Relaxed structures: VPtSSe3

Shear strain was applied to VPtSSe3 between [1-100] and [0001]. The strain is the decrease of the right angle between them, in hundredths of a radian. Only the atoms relaxed in the strained cells.

VPtSSe3 (P3m1), +1.5% shear strain between [1-100] and [0001], spin-polarized, relaxed in PBE+D3(BJ):
{"group": "Cm", "cell": {"a": 6.202, "b": 3.581, "c": 10.481, "beta": 90.86}, "sites": [["Pt", "2a", 0.4989, 0.5, 0.4993], ["S", "2a", 0.1704, 0.5, 0.126], ["Se", "2a", 0.1688, 0.5, 0.6312], ["Se", "2a", 0.329, 0, 0.3664], ["Se", "2a", 0.3318, 0, 0.8674], ["V", "2a", 0.0011, 0, 0.0096]]}

VPtSSe3 (P3m1), +3% shear strain between [1-100] and [0001], spin-polarized, relaxed in PBE+D3(BJ):
{"group": "Cm", "cell": {"a": 6.203, "b": 3.581, "c": 10.482, "beta": 91.72}, "sites": [["Pt", "2a", 0.4976, 0.5, 0.4994], ["S", "2a", 0.1744, 0.5, 0.1259], ["Se", "2a", 0.1708, 0.5, 0.6313], ["Se", "2a", 0.3244, 0, 0.3665], ["Se", "2a", 0.3304, 0, 0.8673], ["V", "2a", 0.0023, 0, 0.0096]]}

VPtSSe3 (P3m1), +4.5% shear strain between [1-100] and [0001], spin-polarized, relaxed in PBE+D3(BJ):
{"group": "Cm", "cell": {"a": 6.204, "b": 3.581, "c": 10.484, "beta": 92.58}, "sites": [["Pt", "2a", 0.496, 0.5, 0.4996], ["S", "2a", 0.1789, 0.5, 0.1256], ["Se", "2a", 0.1724, 0.5, 0.6314], ["Se", "2a", 0.3195, 0, 0.3667], ["Se", "2a", 0.3293, 0, 0.8672], ["V", "2a", 0.0039, 0, 0.0094]]}
